Mo3BC (Pmc21)

This crystal was modelled from Mo3B2 (P4/mbm) by replacing 50% of the B by C in an ordered pattern.

How was it computed?
Our DFT code relaxed the cell in r2SCAN, with our DFT code's soft PAW datasets, plane waves to 500 eV, Gaussian smearing of 0.1 eV. A copy was also relaxed with the hybrid HSE06 (our DFT code), PBEsol (our DFT code) and the machine-learned potential PET-OMAD-S.

Computing times, on virtual CPUs of a shared AMD EPYC server
Method | k-points | One run
r2SCAN (our DFT code) | 6×6×11 | 78 s on 1 CPU
r2SCAN (VASP) | 6×6×11 | not given
PBEsol (our DFT code) | 6×6×11 | 50 s on 1 CPU
mBEEF (VASP) | 6×6×11 | not given
r2SCAN+SOC (our DFT code) | 6×6×11 | 96 s on 2 CPUs
HSE03 (our DFT code) | 6×6×10 | 70 s on 6 CPUs
HSE06 (our DFT code) | 6×6×10 | 84 s on 6 CPUs
PET-OMAD-S | n/a | under 1 s on 1 CPU
One run is the wall time to compute the 10-atom cell from scratch, at fixed geometry with those k-points, plus any analysis of its bands, orbitals and charges, which differs between methods.

The formation energy's elemental references include diamond-cubic C. HSE06 tends to make a metal's bands too wide and its moments too large, so a GGA is often nearer to measurement. The density of states is a broadened average over interpolated bands, and can be 20% or more from the value at the Fermi level itself.

Where are the atoms?
The crystal is orthorhombic (Pmc21). Its primitive cell in POSCAR format:
Mo3BC
1.0
6.0656 0 0
0 6.1135 0
0 0 3.0255
C B Mo
2 2 6
Direct
0.3517 0.8525 0
0.1483 0.3525 0
0.6453 0.1464 0
0.8547 0.6464 0
0.0039 0.0003 0
0.4961 0.5003 0
0.1564 0.6538 0.5
0.85 0.3471 0.5
0.3436 0.1538 0.5
0.65 0.8471 0.5

What does the calculation predict?
Property | r2SCAN | HSE06 | PBEsol | PET-OMAD-S
Formation energy (eV/atom) | −0.023 | −0.006 | −0.075 | −0.106
Volume per atom (Å³) | 11.22 | 11.01 | 11.02 | 11.01
Bulk modulus (GPa) | n/a | 336 | 323 | 305
Density of states within 0.4 eV of E_F (states/eV per atom) | 0.55 | 0.45 | 0.57 | n/a
Shear modulus (GPa) | n/a | 101 | 110 | 124
Debye temperature from elasticity (K) | n/a | 495 | 516 | 546

It has no band gap in r2SCAN, and the states at the Fermi level are mainly Mo d. It has none in HSE03 or HSE06 either.

What is known of its stability?
At 0 K, r2SCAN finds no imaginary vibration at the zone centre.